Relaxed structures: In3GaP2As2

In In3GaP2As2, every P atom was replaced by N or Sb. Each began in the structure of In3GaP2As2, and the atoms and the lattice relaxed within its symmetry.

In3GaP2As2 (R3m), relaxed in PBE (VASP):
{"group": "R3m", "cell": {"a": 4.219, "c": 82.797}, "sites": [["As", "3a", 0, 0, 0], ["As", "3a", 0, 0, 0.2498], ["As", "3a", 0, 0, 0.6225], ["As", "3a", 0, 0, 0.7522], ["Ga", "3a", 0, 0, 0.1569], ["Ga", "3a", 0, 0, 0.2798], ["In", "3a", 0, 0, 0.0322], ["In", "3a", 0, 0, 0.407], ["In", "3a", 0, 0, 0.5298], ["In", "3a", 0, 0, 0.6548], ["In", "3a", 0, 0, 0.7844], ["In", "3a", 0, 0, 0.9046], ["P", "3a", 0, 0, 0.128], ["P", "3a", 0, 0, 0.3759], ["P", "3a", 0, 0, 0.4985], ["P", "3a", 0, 0, 0.8735]]}

In3GaP2As2 (R3m), relaxed in vdW-DF-C09 (SIESTA):
{"group": "R3m", "cell": {"a": 4.195, "c": 82.329}, "sites": [["As", "3a", 0, 0, 0.2498], ["As", "3a", 0, 0, 0.6225], ["As", "3a", 0, 0, 0.7522], ["As", "3a", 0, 0, 0], ["Ga", "3a", 0, 0, 0.157], ["Ga", "3a", 0, 0, 0.2799], ["In", "3a", 0, 0, 0.0321], ["In", "3a", 0, 0, 0.407], ["In", "3a", 0, 0, 0.5298], ["In", "3a", 0, 0, 0.6548], ["In", "3a", 0, 0, 0.7843], ["In", "3a", 0, 0, 0.9047], ["P", "3a", 0, 0, 0.128], ["P", "3a", 0, 0, 0.3759], ["P", "3a", 0, 0, 0.4985], ["P", "3a", 0, 0, 0.8736]]}

In3GaN2As2 (R3m), unstable to distortion according to a learned potential, relaxed in vdW-DF-C09 (SIESTA):
{"group": "R3m", "cell": {"a": 3.843, "c": 77.551}, "sites": [["As", "3a", 0, 0, 0.2423], ["As", "3a", 0, 0, 0.379], ["As", "3a", 0, 0, 0.7559], ["As", "3a", 0, 0, 0.9954], ["Ga", "3a", 0, 0, 0.7244], ["Ga", "3a", 0, 0, 0.8422], ["In", "3a", 0, 0, 0.1058], ["In", "3a", 0, 0, 0.2078], ["In", "3a", 0, 0, 0.345], ["In", "3a", 0, 0, 0.4749], ["In", "3a", 0, 0, 0.5922], ["In", "3a", 0, 0, 0.9609], ["N", "3a", 0, 0, 0.1335], ["N", "3a", 0, 0, 0.503], ["N", "3a", 0, 0, 0.6203], ["N", "3a", 0, 0, 0.8674]]}

In3GaSb2As2 (R3m), relaxed in PBE (VASP):
{"group": "R3m", "cell": {"a": 4.466, "c": 87.546}, "sites": [["As", "3a", 0, 0, 0.2538], ["As", "3a", 0, 0, 0.6234], ["As", "3a", 0, 0, 0.7493], ["As", "3a", 0, 0, 0.9972], ["Ga", "3a", 0, 0, 0.1563], ["Ga", "3a", 0, 0, 0.2824], ["In", "3a", 0, 0, 0.0276], ["In", "3a", 0, 0, 0.4062], ["In", "3a", 0, 0, 0.5323], ["In", "3a", 0, 0, 0.6541], ["In", "3a", 0, 0, 0.7798], ["In", "3a", 0, 0, 0.9109], ["Sb", "3a", 0, 0, 0.1256], ["Sb", "3a", 0, 0, 0.3735], ["Sb", "3a", 0, 0, 0.4996], ["Sb", "3a", 0, 0, 0.8781]]}

In3GaSb2As2 (R3m), relaxed in vdW-DF-C09 (SIESTA):
{"group": "R3m", "cell": {"a": 4.426, "c": 86.818}, "sites": [["As", "3a", 0, 0, 0.0029], ["As", "3a", 0, 0, 0.2508], ["As", "3a", 0, 0, 0.3767], ["As", "3a", 0, 0, 0.7462], ["Ga", "3a", 0, 0, 0.7175], ["Ga", "3a", 0, 0, 0.8436], ["In", "3a", 0, 0, 0.0891], ["In", "3a", 0, 0, 0.2203], ["In", "3a", 0, 0, 0.3459], ["In", "3a", 0, 0, 0.4678], ["In", "3a", 0, 0, 0.5938], ["In", "3a", 0, 0, 0.9724], ["Sb", "3a", 0, 0, 0.1219], ["Sb", "3a", 0, 0, 0.5004], ["Sb", "3a", 0, 0, 0.6265], ["Sb", "3a", 0, 0, 0.8743]]}
